Relaxed structures: InGaNAs

In InGaNAs, every As atom was replaced by Sb or Bi. Each began in the structure of InGaNAs, and the atoms and the lattice relaxed within its symmetry.

InGaNAs (Pm), relaxed in PBEsol (our DFT code):
{"group": "Pm", "cell": {"a": 6.49, "b": 3.677, "c": 6.698, "beta": 109.64}, "sites": [["As", "1a", 0.3913, 0, 0.1269], ["As", "1b", 0.8614, 0.5, 0.1443], ["Ga", "1b", 0.0186, 0.5, 0.542], ["Ga", "1b", 0.4774, 0.5, 0.9472], ["In", "1a", 0.5129, 0, 0.5408], ["In", "1a", 0.9851, 0, 0.9504], ["N", "1a", 0.8927, 0, 0.6106], ["N", "1b", 0.3606, 0.5, 0.6378]]}

InGaNAs (Pm), relaxed in r2SCAN (VASP):
{"group": "Pm", "cell": {"a": 6.546, "b": 3.709, "c": 6.679, "beta": 110.03}, "sites": [["As", "1a", 0.3897, 0, 0.1246], ["As", "1b", 0.8636, 0.5, 0.1419], ["Ga", "1b", 0.0172, 0.5, 0.539], ["Ga", "1b", 0.4809, 0.5, 0.9529], ["In", "1a", 0.5097, 0, 0.5389], ["In", "1a", 0.9864, 0, 0.9525], ["N", "1a", 0.8915, 0, 0.6102], ["N", "1b", 0.3609, 0.5, 0.64]]}

InGaNSb (Pm), unstable to distortion according to a learned potential, relaxed in PBEsol (our DFT code):
{"group": "Pm", "cell": {"a": 5.707, "b": 3.233, "c": 9.157, "beta": 105.67}, "sites": [["Ga", "1b", 0.0122, 0.5, 0.556], ["Ga", "1b", 0.4658, 0.5, 0.8473], ["In", "1a", 0.5011, 0, 0.5247], ["In", "1a", 0.9626, 0, 0.8753], ["N", "1a", 0.8874, 0, 0.6233], ["N", "1b", 0.3616, 0.5, 0.6275], ["Sb", "1a", 0.4189, 0, 0.2039], ["Sb", "1b", 0.8904, 0.5, 0.2422]]}

InGaNBi (Pm), relaxed in r2SCAN (VASP):
{"group": "Pm", "cell": {"a": 5.773, "b": 3.33, "c": 9.398, "beta": 100.23}, "sites": [["Bi", "1a", 0.3947, 0, 0.2145], ["Bi", "1b", 0.9321, 0.5, 0.2516], ["Ga", "1b", 0.0234, 0.5, 0.5585], ["Ga", "1b", 0.4446, 0.5, 0.8357], ["In", "1a", 0.5157, 0, 0.5309], ["In", "1a", 0.939, 0, 0.8616], ["N", "1a", 0.889, 0, 0.6199], ["N", "1b", 0.3615, 0.5, 0.6273]]}

InGaNSb (Pm), held on the lattice of InGaNAs, relaxed in PBEsol (our DFT code):
{"group": "Pm", "cell": {"a": 6.49, "b": 3.677, "c": 6.698, "beta": 109.64}, "sites": [["Ga", "1b", 0.0678, 0.5, 0.5458], ["Ga", "1b", 0.4746, 0.5, 0.9889], ["In", "1a", 0.4852, 0, 0.5934], ["In", "1a", 0.912, 0, 0.8355], ["N", "1a", 0.9703, 0, 0.5479], ["N", "1b", 0.374, 0.5, 0.6897], ["Sb", "1a", 0.3255, 0, 0.1623], ["Sb", "1b", 0.8907, 0.5, 0.1365]]}

InGaNSb (Pm), held on the lattice of InGaNAs, relaxed in r2SCAN (VASP):
{"group": "Pm", "cell": {"a": 6.546, "b": 3.709, "c": 6.679, "beta": 110.02}, "sites": [["Ga", "1b", 0.0674, 0.5, 0.5411], ["Ga", "1b", 0.4687, 0.5, 0.9864], ["In", "1a", 0.4843, 0, 0.5938], ["In", "1a", 0.914, 0, 0.8407], ["N", "1a", 0.9816, 0, 0.5596], ["N", "1b", 0.3735, 0.5, 0.6854], ["Sb", "1a", 0.3305, 0, 0.1605], ["Sb", "1b", 0.88, 0.5, 0.1324]]}
